Relaxed structures: Hg3ZnSe4

In Hg3ZnSe4, every Zn atom was replaced by Be, Mg or Cd. Each began in the structure of Hg3ZnSe4, and the atoms and the lattice relaxed within its symmetry.

Hg3ZnSe4 (R3m), relaxed in vdW-DF3-opt1 (Quantum ESPRESSO):
{"group": "R3m", "cell": {"a": 4.259, "c": 42.137}, "sites": [["Hg", "3a", 0, 0, 0.0041], ["Hg", "3a", 0, 0, 0.2507], ["Hg", "3a", 0, 0, 0.4976], ["Se", "3a", 0, 0, 0.0672], ["Se", "3a", 0, 0, 0.3134], ["Se", "3a", 0, 0, 0.5603], ["Se", "3a", 0, 0, 0.8074], ["Zn", "3a", 0, 0, 0.7495]]}

Hg3ZnSe4 (R3m), relaxed in r2SCAN+D3(BJ)-ATM (our DFT code):
{"group": "R3m", "cell": {"a": 4.25, "c": 42.067}, "sites": [["Hg", "3a", 0, 0, 0.004], ["Hg", "3a", 0, 0, 0.2507], ["Hg", "3a", 0, 0, 0.4976], ["Se", "3a", 0, 0, 0.067], ["Se", "3a", 0, 0, 0.3134], ["Se", "3a", 0, 0, 0.5603], ["Se", "3a", 0, 0, 0.8075], ["Zn", "3a", 0, 0, 0.7495]]}

Hg3ZnSe4 (R3m), relaxed in LDA (CP2K):
{"group": "R3m", "cell": {"a": 4.206, "c": 41.518}, "sites": [["Hg", "3a", 0, 0, 0.5024], ["Hg", "3a", 0, 0, 0.7494], ["Hg", "3a", 0, 0, 0.9961], ["Se", "3a", 0, 0, 0.1923], ["Se", "3a", 0, 0, 0.4396], ["Se", "3a", 0, 0, 0.6866], ["Se", "3a", 0, 0, 0.9329], ["Zn", "3a", 0, 0, 0.2506]]}

Hg3MgSe4 (R3m), relaxed in vdW-DF3-opt1 (Quantum ESPRESSO):
{"group": "R3m", "cell": {"a": 4.334, "c": 42.12}, "sites": [["Hg", "3a", 0, 0, 0.5016], ["Hg", "3a", 0, 0, 0.7501], ["Hg", "3a", 0, 0, 0.998], ["Mg", "3a", 0, 0, 0.2511], ["Se", "3a", 0, 0, 0.1899], ["Se", "3a", 0, 0, 0.4384], ["Se", "3a", 0, 0, 0.6867], ["Se", "3a", 0, 0, 0.9342]]}

Hg3MgSe4 (R3m), relaxed in r2SCAN+D3(BJ)-ATM (our DFT code):
{"group": "R3m", "cell": {"a": 4.321, "c": 42.076}, "sites": [["Hg", "3a", 0, 0, 0.002], ["Hg", "3a", 0, 0, 0.2499], ["Hg", "3a", 0, 0, 0.4985], ["Mg", "3a", 0, 0, 0.749], ["Se", "3a", 0, 0, 0.0656], ["Se", "3a", 0, 0, 0.3133], ["Se", "3a", 0, 0, 0.5616], ["Se", "3a", 0, 0, 0.8101]]}

Hg3CdSe4 (R3m), relaxed in vdW-DF3-opt1 (Quantum ESPRESSO):
{"group": "R3m", "cell": {"a": 4.357, "c": 42.589}, "sites": [["Cd", "3a", 0, 0, 0.2503], ["Hg", "3a", 0, 0, 0.5004], ["Hg", "3a", 0, 0, 0.7501], ["Hg", "3a", 0, 0, 0.9996], ["Se", "3a", 0, 0, 0.188], ["Se", "3a", 0, 0, 0.4377], ["Se", "3a", 0, 0, 0.6873], ["Se", "3a", 0, 0, 0.9367]]}

Hg3CdSe4 (R3m), relaxed in r2SCAN+D3(BJ)-ATM (our DFT code):
{"group": "R3m", "cell": {"a": 4.349, "c": 42.514}, "sites": [["Cd", "3a", 0, 0, 0.2503], ["Hg", "3a", 0, 0, 0.5003], ["Hg", "3a", 0, 0, 0.7501], ["Hg", "3a", 0, 0, 0.9996], ["Se", "3a", 0, 0, 0.1879], ["Se", "3a", 0, 0, 0.4377], ["Se", "3a", 0, 0, 0.6873], ["Se", "3a", 0, 0, 0.9368]]}

Hg3CdSe4 (R3m), held on the lattice of Hg3ZnSe4, relaxed in r2SCAN (our DFT code):
{"group": "R3m", "cell": {"a": 4.27, "c": 42.208}, "sites": [["Cd", "3a", 0, 0, 0.2501], ["Hg", "3a", 0, 0, 0.5], ["Hg", "3a", 0, 0, 0.7498], ["Hg", "3a", 0, 0, 0.9993], ["Se", "3a", 0, 0, 0.1882], ["Se", "3a", 0, 0, 0.4379], ["Se", "3a", 0, 0, 0.6876], ["Se", "3a", 0, 0, 0.937]]}

Hg3CdSe4 (R3m), held on the lattice of Hg3ZnSe4, relaxed in PBEsol (our DFT code):
{"group": "R3m", "cell": {"a": 4.242, "c": 41.827}, "sites": [["Cd", "3a", 0, 0, 0.7499], ["Hg", "3a", 0, 0, 0.0006], ["Hg", "3a", 0, 0, 0.2502], ["Hg", "3a", 0, 0, 0.4999], ["Se", "3a", 0, 0, 0.063], ["Se", "3a", 0, 0, 0.3125], ["Se", "3a", 0, 0, 0.5621], ["Se", "3a", 0, 0, 0.8119]]}

Hg3CdSe4 (R3m), held on the lattice of Hg3ZnSe4, relaxed in vdW-DF3-opt1 (Quantum ESPRESSO):
{"group": "R3m", "cell": {"a": 4.259, "c": 42.137}, "sites": [["Cd", "3a", 0, 0, 0.7499], ["Hg", "3a", 0, 0, 0.0008], ["Hg", "3a", 0, 0, 0.2503], ["Hg", "3a", 0, 0, 0.4999], ["Se", "3a", 0, 0, 0.0631], ["Se", "3a", 0, 0, 0.3124], ["Se", "3a", 0, 0, 0.562], ["Se", "3a", 0, 0, 0.8117]]}

Hg3CdSe4 (R3m), held on the lattice of Hg3ZnSe4, relaxed in r2SCAN+D3(BJ)-ATM (our DFT code):
{"group": "R3m", "cell": {"a": 4.25, "c": 42.067}, "sites": [["Cd", "3a", 0, 0, 0.2501], ["Hg", "3a", 0, 0, 0.5], ["Hg", "3a", 0, 0, 0.7497], ["Hg", "3a", 0, 0, 0.9993], ["Se", "3a", 0, 0, 0.1883], ["Se", "3a", 0, 0, 0.438], ["Se", "3a", 0, 0, 0.6876], ["Se", "3a", 0, 0, 0.9371]]}
